Relaxed structures from a DFT study of interstitial H in ZnO (P63mc)

They can include metastable forms and reference structures, such as a clean host or a free molecule. Learned potentials proposed many of the starting structures, and made any amorphous part.

A periodic cell (HO36Zn36, charge +1), relaxed in r2SCAN:
73
Lattice="9.7064 0 0 4.8532 8.406 0 0 0 10.4233" pbc="T T T"
H 8.563 2.469 1.594
O 9.398 2.036 1.863
O 3.227 1.875 1.963
O 6.511 1.856 1.971
O 4.871 4.648 1.963
O 8.104 4.646 1.967
O 11.361 4.671 1.96
O 12.948 7.418 1.96
O 6.449 7.462 1.962
O 9.695 7.473 1.974
Zn 4.873 0.939 2.584
Zn 3.259 3.741 2.614
Zn 6.468 3.731 2.618
Zn 4.85 6.493 2.614
Zn 8.086 6.513 2.591
Zn 11.307 6.529 2.602
Zn 1.825 0.802 2.683
Zn 7.971 0.758 2.728
Zn 9.775 3.889 2.703
O 1.601 0.949 4.578
O 4.85 0.94 4.556
O 8.088 0.917 4.641
O 3.24 3.74 4.58
O 6.481 3.733 4.581
O 9.72 3.748 4.627
O 4.853 6.538 4.579
O 8.082 6.548 4.562
O 11.325 6.538 4.573
Zn 3.252 1.883 5.22
Zn 6.454 1.876 5.232
Zn 9.698 1.881 5.246
Zn 4.865 4.67 5.217
Zn 8.08 4.688 5.226
Zn 6.466 7.463 5.223
Zn 9.708 7.477 5.202
Zn 11.355 4.687 5.25
Zn 12.942 7.434 5.258
O 3.241 1.868 7.183
O 6.462 1.866 7.196
O 9.713 1.861 7.214
O 4.862 4.663 7.185
O 8.086 4.672 7.191
O 11.337 4.671 7.207
O 6.472 7.465 7.185
O 9.705 7.47 7.174
O 12.941 7.454 7.214
Zn 1.637 0.921 7.796
Zn 4.848 0.923 7.818
Zn 8.072 0.921 7.794
Zn 3.248 3.734 7.819
Zn 6.473 3.732 7.824
Zn 9.708 3.748 7.794
Zn 4.856 6.523 7.821
Zn 8.094 6.537 7.813
Zn 11.309 6.536 7.83
O 1.666 0.911 9.788
O 4.866 0.935 9.795
O 8.102 0.931 9.776
O 3.255 3.74 9.793
O 6.5 3.733 9.801
O 9.732 3.745 9.777
O 4.865 6.533 9.793
O 8.106 6.542 9.79
O 11.333 6.548 9.801
Zn 9.762 1.85 10.231
Zn 3.264 1.884 10.402
Zn 6.483 1.862 10.398
Zn 4.878 4.669 10.41
Zn 8.117 4.683 10.399
Zn 11.35 4.681 10.402
Zn 6.482 7.449 10.4
Zn 9.718 7.477 10.416
Zn 12.959 7.474 10.403

A periodic cell (HO36Zn36, charge -1), relaxed in r2SCAN:
73
Lattice="9.7064 0 0 4.8532 8.406 0 0 0 10.4233" pbc="T T T"
Zn 9.717 1.738 0.042
Zn 3.261 1.88 0.001
Zn 6.466 1.873 0.004
Zn 4.857 4.658 0.002
Zn 6.359 7.543 0.042
Zn 13.055 7.534 0.032
H 0.009 0.001 0.658
O 3.24 1.866 1.982
O 6.478 1.864 1.984
O 4.857 4.671 1.984
O 8.093 4.669 1.977
O 11.327 4.669 1.976
O 9.71 7.468 1.975
O 9.715 1.95 2.066
O 6.547 7.433 2.065
O 12.879 7.432 2.053
Zn 1.596 0.918 2.579
Zn 4.857 0.923 2.597
Zn 8.123 0.917 2.57
Zn 3.231 3.737 2.597
Zn 6.48 3.736 2.598
Zn 9.708 3.781 2.644
Zn 8.13 6.512 2.641
Zn 11.29 6.514 2.633
Zn 4.858 6.567 2.571
O 1.638 0.945 4.574
O 4.868 0.924 4.577
O 8.1 0.942 4.567
O 6.493 3.746 4.578
O 3.236 3.75 4.577
O 9.718 3.769 4.625
O 4.866 6.541 4.567
O 8.123 6.528 4.621
O 11.313 6.53 4.614
Zn 3.258 1.88 5.192
Zn 6.486 1.875 5.189
Zn 9.724 1.881 5.181
Zn 4.868 4.677 5.188
Zn 6.492 7.478 5.179
Zn 12.949 7.476 5.174
Zn 8.096 4.673 5.269
Zn 11.342 4.677 5.264
Zn 9.721 7.481 5.263
O 12.929 7.463 7.146
O 3.257 1.877 7.156
O 6.448 1.874 7.154
O 9.704 1.867 7.153
O 4.85 4.642 7.152
O 8.087 4.665 7.241
O 11.315 4.665 7.237
O 6.471 7.465 7.15
O 9.7 7.461 7.237
Zn 1.626 0.934 7.765
Zn 4.85 0.937 7.831
Zn 8.074 0.929 7.764
Zn 3.241 3.727 7.831
Zn 6.452 3.722 7.832
Zn 4.844 6.522 7.761
Zn 9.7 3.701 7.865
Zn 8.057 6.544 7.865
Zn 11.338 6.543 7.858
O 1.716 0.99 9.695
O 8.008 0.984 9.694
O 4.855 6.435 9.69
O 4.86 0.928 9.799
O 3.236 3.741 9.799
O 6.477 3.736 9.801
O 9.708 3.674 9.84
O 8.034 6.568 9.839
O 11.374 6.565 9.833
Zn 8.1 4.675 10.42
Zn 11.319 4.673 10.419
Zn 9.706 7.462 10.419

A periodic cell (HO36Zn36, atomic moments summing to 0.8 μB), relaxed in r2SCAN:
73
Lattice="9.7064 0 0 4.8532 8.406 0 0 0 10.4233" pbc="T T T"
Zn 9.722 1.834 0.011
Zn 3.265 1.883 0.005
Zn 6.474 1.881 0.005
Zn 4.868 4.661 0.005
Zn 8.104 4.678 0.002
Zn 11.336 4.678 0.001
Zn 6.447 7.502 0.01
Zn 9.719 7.476 0.001
Zn 12.989 7.497 0.008
H 0.013 0.002 0.634
O 3.232 1.862 1.979
O 6.468 1.861 1.979
O 9.704 1.887 2.009
O 4.85 4.665 1.979
O 8.085 4.664 1.979
O 11.32 4.665 1.978
O 6.489 7.455 2.009
O 9.703 7.464 1.979
O 12.919 7.454 2.005
Zn 1.613 0.927 2.616
Zn 4.849 0.923 2.608
Zn 8.085 0.926 2.614
Zn 3.228 3.73 2.608
Zn 6.468 3.729 2.61
Zn 9.701 3.75 2.626
Zn 4.848 6.531 2.614
Zn 8.101 6.52 2.625
Zn 11.303 6.521 2.624
O 1.633 0.942 4.587
O 4.867 0.933 4.581
O 8.101 0.941 4.586
O 3.242 3.746 4.581
O 6.49 3.746 4.582
O 9.719 3.753 4.597
O 4.866 6.544 4.586
O 8.109 6.54 4.596
O 11.329 6.539 4.596
Zn 3.256 1.879 5.202
Zn 6.482 1.878 5.202
Zn 9.721 1.882 5.202
Zn 4.868 4.673 5.202
Zn 8.102 4.678 5.237
Zn 11.34 4.677 5.236
Zn 6.489 7.478 5.201
Zn 9.721 7.48 5.236
Zn 12.951 7.477 5.201
O 3.241 1.867 7.175
O 6.458 1.866 7.175
O 9.701 1.864 7.177
O 4.849 4.652 7.174
O 8.087 4.665 7.212
O 11.316 4.664 7.211
O 6.468 7.464 7.176
O 9.701 7.462 7.211
O 12.933 7.463 7.176
Zn 1.618 0.929 7.784
Zn 4.847 0.929 7.823
Zn 8.077 0.928 7.784
Zn 3.232 3.725 7.824
Zn 6.461 3.725 7.823
Zn 9.7 3.718 7.842
Zn 4.846 6.523 7.784
Zn 8.073 6.535 7.842
Zn 11.324 6.534 7.84
O 1.674 0.966 9.746
O 8.061 0.964 9.747
O 4.865 6.493 9.746
O 4.867 0.936 9.796
O 3.245 3.744 9.796
O 6.486 3.742 9.796
O 9.718 3.713 9.819
O 8.073 6.559 9.819
O 11.359 6.557 9.817

A periodic cell (HO36Zn36, charge +1), relaxed in r2SCAN:
73
Lattice="9.7064 0 0 4.8532 8.406 0 0 0 10.4233" pbc="T T T"
Zn 8.088 4.666 0.003
Zn 11.318 4.665 0.004
H 9.798 2.139 1.233
O 3.222 1.887 1.972
O 6.476 1.893 1.962
O 4.847 4.688 1.961
O 8.09 4.689 1.98
O 11.309 4.686 1.981
O 6.461 7.507 1.972
O 9.705 7.49 1.962
O 12.948 7.509 1.964
O 9.724 1.945 2.176
Zn 4.853 0.949 2.574
Zn 8.02 0.926 2.64
Zn 3.234 3.76 2.595
Zn 6.459 3.763 2.594
Zn 4.848 6.547 2.586
Zn 8.084 6.567 2.588
Zn 11.326 6.567 2.581
Zn 1.699 0.907 2.689
Zn 9.695 3.913 2.755
O 4.851 0.942 4.548
O 1.607 0.955 4.646
O 8.101 0.963 4.607
O 3.235 3.756 4.566
O 6.466 3.758 4.565
O 4.853 6.548 4.557
O 8.093 6.559 4.562
O 11.319 6.559 4.554
O 9.702 3.758 4.691
Zn 3.264 1.898 5.198
Zn 6.447 1.897 5.182
Zn 4.852 4.687 5.207
Zn 8.05 4.711 5.224
Zn 11.358 4.713 5.219
Zn 6.469 7.459 5.197
Zn 9.709 7.489 5.202
Zn 12.945 7.47 5.178
Zn 9.703 1.883 5.289
O 3.25 1.891 7.168
O 6.418 1.887 7.153
O 4.839 4.67 7.179
O 8.041 4.685 7.192
O 11.333 4.679 7.188
O 6.455 7.431 7.167
O 12.924 7.426 7.151
O 9.693 7.472 7.181
O 9.686 1.858 7.326
Zn 1.706 0.872 7.708
Zn 7.958 0.865 7.695
Zn 9.684 3.837 7.738
Zn 4.833 0.926 7.823
Zn 3.234 3.744 7.829
Zn 6.438 3.735 7.825
Zn 4.832 6.524 7.82
Zn 8.079 6.542 7.831
Zn 11.301 6.536 7.826
Zn 9.683 1.808 9.609
O 1.651 0.91 9.732
O 8.018 0.899 9.715
O 4.839 0.939 9.793
O 3.227 3.74 9.799
O 6.469 3.742 9.795
O 9.701 3.723 9.775
O 8.086 6.531 9.8
O 11.311 6.529 9.796
O 4.849 6.551 9.791
Zn 3.229 1.878 10.421
Zn 6.453 1.88 10.412
Zn 4.849 4.68 10.413
Zn 6.471 7.468 10.421
Zn 9.702 7.478 10.414
Zn 12.931 7.462 10.416

A periodic cell (HO70Zn70, charge +1), relaxed in r2SCAN:
141
Lattice="9.7064 5.604 -5.2116 3.2355 11.208 5.2116 11.3242 -2.802 5.2116" pbc="T T T"
O 8.063 4.692 -3.241
O 11.355 4.688 -3.248
O 9.707 7.465 -3.211
Zn 9.709 3.844 -2.686
Zn 6.459 3.745 -2.603
Zn 8.079 6.556 -2.58
Zn 11.336 6.553 -2.592
O 9.711 3.733 -0.65
O 1.605 0.941 -0.631
O 6.475 3.735 -0.626
O 12.945 3.737 -0.627
O 16.188 3.751 -0.634
O 8.09 6.526 -0.606
O 11.328 6.524 -0.617
O 14.578 6.539 -0.636
O 9.704 9.328 -0.617
O 12.946 9.318 -0.64
O 11.335 12.146 -0.565
Zn 3.226 1.87 -0.007
Zn 6.457 1.871 -0.008
Zn 12.952 1.877 0.009
Zn 4.855 4.674 0.006
Zn 8.087 4.661 0.011
Zn 11.335 4.663 0.011
Zn 14.569 4.675 -0.001
Zn 17.797 4.678 0.026
Zn 6.466 7.464 0.016
Zn 9.713 7.464 0.009
Zn 12.955 7.454 -0.002
Zn 16.18 7.476 0.026
Zn 11.332 10.246 -0.023
Zn 8.093 10.275 0.006
Zn 14.557 10.253 -0.027
Zn 12.945 13.079 0.064
H 9.789 2.094 1.23
O 4.865 -0.924 1.973
O 3.237 1.871 1.97
O 6.476 1.877 1.965
O 12.939 1.877 1.981
O 16.172 1.877 1.98
O 1.618 4.681 2.01
O 4.857 4.679 1.988
O 8.094 4.662 1.985
O 11.325 4.668 1.986
O 14.557 4.668 1.975
O 17.791 4.675 1.995
O 9.703 7.45 1.985
O 6.456 7.467 1.995
O 12.95 7.462 1.975
O 16.183 7.462 1.995
O 19.414 7.472 2.016
O 11.318 10.221 1.957
O 14.566 10.232 1.956
O 8.086 10.273 1.984
O 17.786 10.282 2.013
O 9.659 13.097 1.959
O 16.221 13.097 1.957
O 12.94 13.068 2.111
O 9.725 1.919 2.183
Zn 11.206 12.073 2.488
Zn 14.672 12.082 2.505
Zn 4.849 0.941 2.598
Zn 14.568 0.94 2.613
Zn 3.239 3.733 2.595
Zn 6.467 3.741 2.609
Zn 12.951 3.744 2.62
Zn 16.172 3.74 2.615
Zn 4.838 6.543 2.633
Zn 8.072 6.541 2.605
Zn 11.337 6.548 2.613
Zn 14.563 6.53 2.614
Zn 17.798 6.536 2.638
Zn 21.034 6.533 2.621
Zn 6.463 9.34 2.597
Zn 9.687 9.314 2.607
Zn 12.946 9.324 2.605
Zn 16.185 9.319 2.631
Zn 19.411 9.345 2.622
Zn 8.055 12.138 2.606
Zn 17.826 12.151 2.625
Zn 16.198 14.955 2.609
Zn 8.012 0.904 2.654
Zn 11.42 0.89 2.687
Zn 9.71 3.899 2.748
Zn 12.93 13.029 4.396
O 11.27 12.108 4.513
O 14.601 12.12 4.53
O 9.706 -1.85 4.587
O 8.102 0.946 4.604
O 11.332 0.942 4.632
O 14.557 0.942 4.592
O 6.48 3.731 4.584
O 12.944 3.743 4.595
O 16.175 3.735 4.591
O 4.841 6.542 4.625
O 8.091 6.529 4.581
O 11.332 6.537 4.592
O 14.559 6.535 4.59
O 17.794 6.533 4.612
O 3.231 9.329 4.628
O 6.473 9.345 4.574
O 9.701 9.334 4.582
O 12.941 9.346 4.581
O 16.174 9.336 4.604
O 19.406 9.34 4.597
O 8.08 12.144 4.581
O 17.798 12.15 4.597
O 21.026 12.16 4.584
O 9.713 3.759 4.677
Zn 11.324 -0.938 5.241
Zn 12.957 1.889 5.248
Zn 14.565 4.672 5.228
Zn 6.485 7.483 5.185
Zn 9.706 7.466 5.207
Zn 12.95 7.475 5.218
Zn 16.172 7.465 5.229
Zn 4.865 10.283 5.189
Zn 8.087 10.275 5.206
Zn 11.317 10.258 5.209
Zn 14.556 10.265 5.221
Zn 17.794 10.28 5.22
Zn 21.012 10.295 5.19
Zn 19.413 13.097 5.215
Zn 22.637 13.097 5.199
Zn 9.712 1.875 5.263
Zn 8.063 4.684 5.257
Zn 11.357 4.689 5.27
O 11.335 4.675 7.239
O 14.552 4.672 7.21
O 9.718 7.482 7.185
O 12.952 7.483 7.2
O 16.162 7.469 7.207
O 11.33 10.292 7.182
O 14.547 10.291 7.192
O 17.772 10.283 7.197
Zn 14.553 6.532 7.848
Zn 11.331 6.555 7.82
Zn 9.709 9.343 7.813
Zn 12.936 9.345 7.825
Zn 16.164 9.334 7.816
Zn 12.951 3.74 7.87

A periodic cell (HO36Zn36, charge +1), relaxed in r2SCAN:
73
Lattice="9.7064 0 0 4.8532 8.406 0 0 0 10.4233" pbc="T T T"
H 10.731 2.472 1.606
O 9.931 2.001 1.899
O 3.199 1.853 1.975
O 6.493 1.88 1.96
O 11.291 4.64 1.976
O 4.824 4.652 1.969
O 8.046 4.681 1.966
O 6.46 7.43 1.964
O 9.716 7.474 1.975
O 12.966 7.481 1.96
Zn 4.852 0.942 2.581
Zn 7.976 0.867 2.634
Zn 3.222 3.727 2.619
Zn 6.438 3.744 2.613
Zn 4.848 6.502 2.613
Zn 8.096 6.542 2.603
Zn 11.334 6.528 2.583
Zn 1.74 0.771 2.734
Zn 9.622 3.923 2.744
O 1.635 0.922 4.649
O 4.873 0.946 4.554
O 8.133 0.958 4.552
O 3.234 3.734 4.582
O 6.478 3.746 4.579
O 4.866 6.537 4.579
O 8.101 6.545 4.577
O 11.345 6.546 4.556
O 9.704 3.756 4.656
Zn 3.275 1.879 5.236
Zn 6.487 1.882 5.201
Zn 4.853 4.669 5.217
Zn 11.355 4.696 5.241
Zn 9.728 7.484 5.196
Zn 12.961 7.477 5.2
Zn 9.734 1.882 5.254
Zn 8.062 4.696 5.262
Zn 6.48 7.438 5.26
O 3.237 1.865 7.199
O 6.455 1.865 7.169
O 9.695 1.859 7.224
O 4.837 4.661 7.187
O 8.065 4.67 7.219
O 11.323 4.67 7.203
O 6.461 7.449 7.217
O 9.701 7.468 7.171
O 12.93 7.458 7.168
Zn 1.628 0.916 7.79
Zn 4.847 0.92 7.816
Zn 8.055 0.912 7.773
Zn 3.224 3.728 7.828
Zn 6.445 3.725 7.822
Zn 9.697 3.749 7.792
Zn 4.831 6.521 7.82
Zn 8.093 6.539 7.835
Zn 11.309 6.536 7.817
O 1.608 0.925 9.78
O 4.843 0.927 9.793
O 8.033 0.901 9.77
O 3.219 3.726 9.805
O 6.461 3.737 9.795
O 9.693 3.732 9.782
O 4.849 6.528 9.793
O 8.089 6.538 9.805
O 11.313 6.53 9.794
Zn 9.649 1.834 10.19
Zn 3.231 1.854 10.405
Zn 6.443 1.879 10.401
Zn 4.842 4.664 10.416
Zn 8.079 4.67 10.408
Zn 11.31 4.671 10.406
Zn 12.938 7.441 10.401
Zn 6.465 7.464 10.408
Zn 9.704 7.47 10.418

A periodic cell (HO36Zn36, charge +1), relaxed in r2SCAN:
73
Lattice="9.7064 0 0 4.8532 8.406 0 0 0 10.4233" pbc="T T T"
O 6.464 1.909 1.938
O 9.509 1.952 1.888
O 8.069 4.64 1.947
O 3.28 1.879 1.974
O 4.839 4.687 1.974
O 11.32 4.662 1.968
O 6.483 7.445 1.977
O 9.691 7.476 1.987
O 12.933 7.471 1.967
H 10.231 1.419 2.228
Zn 4.937 0.938 2.6
Zn 7.942 0.88 2.633
Zn 3.233 3.753 2.615
Zn 6.44 3.755 2.611
Zn 9.695 3.828 2.628
Zn 4.834 6.54 2.616
Zn 8.118 6.454 2.599
Zn 11.319 6.526 2.6
Zn 2.218 0.601 2.859
O 1.647 0.924 4.635
O 4.837 0.943 4.571
O 8.087 0.938 4.576
O 3.234 3.743 4.581
O 6.472 3.741 4.578
O 9.711 3.735 4.577
O 4.852 6.549 4.582
O 11.318 6.544 4.571
O 8.079 6.551 4.569
Zn 6.465 1.88 5.219
Zn 9.704 1.871 5.208
Zn 4.855 4.679 5.21
Zn 8.087 4.674 5.215
Zn 11.331 4.683 5.219
Zn 9.707 7.476 5.214
Zn 12.936 7.468 5.217
Zn 3.27 1.92 5.285
Zn 6.458 7.429 5.279
O 3.229 1.874 7.231
O 6.451 1.87 7.182
O 9.702 1.862 7.179
O 4.845 4.672 7.179
O 8.079 4.676 7.18
O 11.324 4.673 7.185
O 6.461 7.464 7.228
O 9.697 7.472 7.183
O 12.928 7.461 7.183
Zn 1.608 0.929 7.824
Zn 4.848 0.923 7.831
Zn 8.068 0.924 7.776
Zn 6.458 3.739 7.806
Zn 9.701 3.742 7.78
Zn 3.233 3.752 7.834
Zn 4.829 6.527 7.829
Zn 8.091 6.534 7.832
Zn 11.307 6.535 7.823
O 1.61 0.949 9.813
O 4.847 0.933 9.803
O 8.065 0.93 9.758
O 3.236 3.744 9.806
O 6.463 3.751 9.779
O 9.704 3.76 9.764
O 8.091 6.55 9.805
O 11.32 6.543 9.798
O 4.853 6.551 9.804
Zn 9.676 1.886 10.27
Zn 3.24 1.88 10.405
Zn 6.465 1.886 10.382
Zn 4.854 4.681 10.421
Zn 8.081 4.676 10.391
Zn 11.324 4.677 10.41
Zn 6.473 7.481 10.406
Zn 9.711 7.477 10.422
Zn 12.938 7.478 10.409

A periodic cell (HO36Zn36, charge +1), relaxed in HSE06:
73
Lattice="9.7064 0 0 4.8532 8.406 0 0 0 10.4233" pbc="T T T"
Zn 8.082 4.665 0.003
Zn 11.315 4.663 0.002
H 9.788 2.127 1.258
O 3.222 1.883 1.968
O 6.479 1.886 1.965
O 4.846 4.688 1.956
O 8.091 4.686 1.984
O 11.31 4.687 1.982
O 6.462 7.505 1.972
O 9.702 7.491 1.964
O 12.944 7.506 1.967
O 9.721 1.94 2.194
Zn 4.851 0.951 2.581
Zn 3.235 3.757 2.593
Zn 6.457 3.759 2.592
Zn 4.849 6.546 2.588
Zn 8.083 6.565 2.588
Zn 11.322 6.567 2.586
Zn 1.703 0.904 2.689
Zn 8.015 0.918 2.658
Zn 9.7 3.913 2.755
O 4.849 0.944 4.555
O 1.607 0.953 4.645
O 8.098 0.956 4.623
O 3.234 3.757 4.565
O 6.463 3.759 4.563
O 4.851 6.546 4.558
O 8.09 6.554 4.563
O 11.315 6.555 4.561
O 9.702 3.76 4.691
Zn 3.26 1.901 5.189
Zn 6.446 1.899 5.177
Zn 4.848 4.686 5.202
Zn 8.047 4.707 5.218
Zn 11.359 4.707 5.217
Zn 6.465 7.457 5.19
Zn 9.704 7.489 5.2
Zn 12.942 7.462 5.177
Zn 9.703 1.885 5.279
O 3.252 1.888 7.161
O 6.427 1.891 7.151
O 4.839 4.673 7.177
O 8.056 4.684 7.189
O 11.335 4.684 7.188
O 6.463 7.441 7.163
O 12.927 7.437 7.152
O 9.693 7.475 7.183
O 9.689 1.858 7.32
Zn 1.707 0.879 7.712
Zn 7.965 0.873 7.704
Zn 9.695 3.832 7.744
Zn 4.841 0.933 7.82
Zn 3.235 3.742 7.823
Zn 6.444 3.743 7.819
Zn 4.84 6.53 7.812
Zn 8.081 6.542 7.831
Zn 11.306 6.543 7.827
Zn 9.682 1.819 9.598
O 1.641 0.914 9.735
O 8.027 0.904 9.722
O 4.841 0.94 9.793
O 3.224 3.741 9.797
O 6.468 3.74 9.793
O 9.697 3.724 9.779
O 8.084 6.532 9.804
O 11.312 6.528 9.8
O 4.845 6.55 9.787
Zn 3.227 1.878 10.413
Zn 6.456 1.879 10.41
Zn 4.848 4.678 10.405
Zn 6.465 7.468 10.416
Zn 9.7 7.478 10.411
Zn 12.931 7.463 10.413

A periodic cell (HO36Zn36, net moment 1 μB), relaxed in HSE06:
73
Lattice="9.7064 0 0 4.8532 8.406 0 0 0 10.4233" pbc="T T T"
H 8.563 2.473 1.6
O 9.39 2.047 1.858
O 3.231 1.875 1.964
O 6.513 1.859 1.972
O 8.104 4.65 1.97
O 4.873 4.653 1.972
O 11.357 4.673 1.963
O 12.953 7.428 1.963
O 6.459 7.467 1.963
O 9.701 7.476 1.979
Zn 4.876 0.943 2.59
Zn 3.257 3.743 2.614
Zn 6.471 3.732 2.622
Zn 4.857 6.503 2.614
Zn 8.091 6.516 2.594
Zn 11.316 6.533 2.599
Zn 1.814 0.814 2.678
Zn 7.978 0.772 2.726
Zn 9.769 3.892 2.704
O 1.605 0.943 4.577
O 4.848 0.942 4.564
O 8.087 0.918 4.639
O 3.24 3.74 4.583
O 6.48 3.733 4.588
O 9.717 3.748 4.627
O 4.854 6.533 4.584
O 8.082 6.546 4.567
O 11.324 6.542 4.573
Zn 3.247 1.883 5.221
Zn 6.455 1.875 5.229
Zn 9.701 1.877 5.235
Zn 4.864 4.666 5.219
Zn 8.079 4.688 5.225
Zn 11.352 4.688 5.237
Zn 12.945 7.438 5.245
Zn 6.466 7.461 5.224
Zn 9.705 7.479 5.201
O 3.244 1.868 7.186
O 6.469 1.866 7.195
O 9.715 1.865 7.208
O 4.864 4.663 7.189
O 8.088 4.673 7.192
O 11.339 4.675 7.199
O 6.474 7.464 7.188
O 9.71 7.471 7.177
O 12.946 7.455 7.205
Zn 1.637 0.922 7.793
Zn 4.855 0.925 7.816
Zn 8.08 0.92 7.792
Zn 3.247 3.736 7.818
Zn 6.477 3.732 7.823
Zn 9.711 3.751 7.791
Zn 4.859 6.524 7.821
Zn 8.097 6.539 7.814
Zn 11.317 6.54 7.827
O 1.655 0.915 9.786
O 4.865 0.927 9.794
O 8.099 0.921 9.774
O 3.251 3.734 9.793
O 6.492 3.725 9.801
O 9.724 3.743 9.773
O 4.866 6.527 9.796
O 8.103 6.535 9.792
O 11.329 6.539 9.8
Zn 9.75 1.852 10.23
Zn 3.261 1.875 10.4
Zn 6.481 1.854 10.398
Zn 4.873 4.661 10.417
Zn 8.106 4.674 10.401
Zn 11.343 4.67 10.402
Zn 6.482 7.452 10.399
Zn 9.716 7.47 10.42
Zn 12.956 7.464 10.403

A periodic cell (HO36Zn36, charge -1), relaxed in HSE06:
73
Lattice="9.7064 0 0 4.8532 8.406 0 0 0 10.4233" pbc="T T T"
Zn 9.713 1.741 0.031
Zn 8.095 4.672 0.001
Zn 11.323 4.67 0.001
Zn 6.363 7.539 0.032
Zn 9.707 7.467 0.001
Zn 13.05 7.532 0.028
H 0.011 0.002 0.728
O 3.245 1.87 1.981
O 6.478 1.867 1.982
O 4.859 4.673 1.982
O 8.096 4.671 1.984
O 11.326 4.671 1.984
O 9.711 7.468 1.984
O 9.715 1.938 2.067
O 6.538 7.439 2.067
O 12.885 7.436 2.06
Zn 1.604 0.923 2.582
Zn 4.859 0.925 2.596
Zn 8.119 0.919 2.579
Zn 3.234 3.74 2.596
Zn 6.482 3.738 2.595
Zn 9.71 3.773 2.643
Zn 8.125 6.517 2.642
Zn 11.296 6.518 2.64
Zn 4.858 6.566 2.58
O 1.633 0.94 4.577
O 4.862 0.922 4.576
O 8.093 0.939 4.575
O 3.232 3.746 4.576
O 6.491 3.745 4.576
O 9.713 3.764 4.626
O 4.861 6.536 4.575
O 8.118 6.526 4.625
O 11.31 6.527 4.624
Zn 3.251 1.875 5.181
Zn 6.478 1.873 5.179
Zn 9.716 1.876 5.171
Zn 4.863 4.67 5.179
Zn 6.485 7.474 5.17
Zn 12.946 7.473 5.17
Zn 8.094 4.671 5.26
Zn 11.335 4.671 5.258
Zn 9.714 7.478 5.258
O 3.26 1.879 7.147
O 6.45 1.878 7.146
O 9.707 1.871 7.145
O 4.854 4.641 7.145
O 6.476 7.467 7.144
O 12.935 7.465 7.145
O 8.094 4.67 7.236
O 11.319 4.669 7.234
O 9.706 7.463 7.234
Zn 1.63 0.938 7.761
Zn 4.854 0.94 7.828
Zn 8.078 0.936 7.761
Zn 3.244 3.728 7.828
Zn 6.461 3.727 7.829
Zn 4.852 6.522 7.76
Zn 9.705 3.703 7.867
Zn 8.062 6.549 7.867
Zn 11.345 6.547 7.867
O 1.715 0.989 9.69
O 8.002 0.981 9.691
O 4.852 6.435 9.689
O 4.859 0.931 9.799
O 3.238 3.738 9.8
O 6.476 3.736 9.8
O 9.709 3.69 9.84
O 8.049 6.561 9.841
O 11.361 6.557 9.84
Zn 3.254 1.875 10.42
Zn 6.466 1.873 10.421
Zn 4.858 4.659 10.421

A periodic cell (HO36Zn36, net moment 1 μB), relaxed in HSE06:
73
Lattice="9.7064 0 0 4.8532 8.406 0 0 0 10.4233" pbc="T T T"
Zn 3.251 1.874 0.003
Zn 6.471 1.874 0.003
Zn 9.714 1.864 -0.001
Zn 4.861 4.663 0.003
Zn 8.093 4.671 0.001
Zn 11.333 4.67 0.001
Zn 6.472 7.478 -0.001
Zn 9.713 7.476 0.001
H 0.01 0.001 0.701
O 3.239 1.866 1.981
O 6.474 1.866 1.981
O 9.71 1.884 2.001
O 4.856 4.668 1.981
O 8.091 4.668 1.979
O 11.327 4.669 1.979
O 6.489 7.462 2.001
O 9.71 7.47 1.979
O 12.931 7.462 1.999
Zn 1.623 0.933 2.616
Zn 4.855 0.927 2.607
Zn 8.088 0.933 2.615
Zn 3.234 3.735 2.607
Zn 6.476 3.735 2.607
Zn 9.708 3.75 2.616
Zn 4.855 6.532 2.615
Zn 8.104 6.527 2.616
Zn 11.313 6.528 2.616
O 1.626 0.937 4.591
O 4.86 0.931 4.584
O 8.094 0.936 4.59
O 3.238 3.74 4.584
O 6.481 3.739 4.584
O 9.712 3.744 4.593
O 4.859 6.538 4.59
O 8.1 6.536 4.593
O 11.325 6.536 4.593
Zn 3.248 1.873 5.207
Zn 6.474 1.873 5.207
Zn 9.714 1.876 5.204
Zn 4.861 4.668 5.207
Zn 8.096 4.673 5.227
Zn 11.332 4.672 5.226
Zn 6.482 7.472 5.204
Zn 9.713 7.474 5.226
Zn 12.945 7.472 5.204
O 3.244 1.87 7.181
O 6.466 1.869 7.181
O 9.708 1.868 7.181
O 4.855 4.66 7.181
O 8.091 4.668 7.203
O 11.326 4.668 7.203
O 6.474 7.469 7.181
O 9.708 7.469 7.203
O 12.942 7.469 7.181
Zn 1.623 0.934 7.793
Zn 4.854 0.934 7.822
Zn 8.085 0.933 7.793
Zn 3.239 3.731 7.822
Zn 6.469 3.731 7.822
Zn 9.707 3.728 7.827
Zn 4.854 6.53 7.793
Zn 8.084 6.538 7.827
Zn 11.329 6.537 7.827
O 4.86 0.936 9.8
O 1.65 0.951 9.765
O 8.069 0.95 9.767
O 3.243 3.737 9.8
O 6.475 3.736 9.799
O 9.712 3.734 9.806
O 4.859 6.508 9.766
O 8.091 6.541 9.806
O 11.333 6.541 9.805
Zn 12.954 7.476 10.422
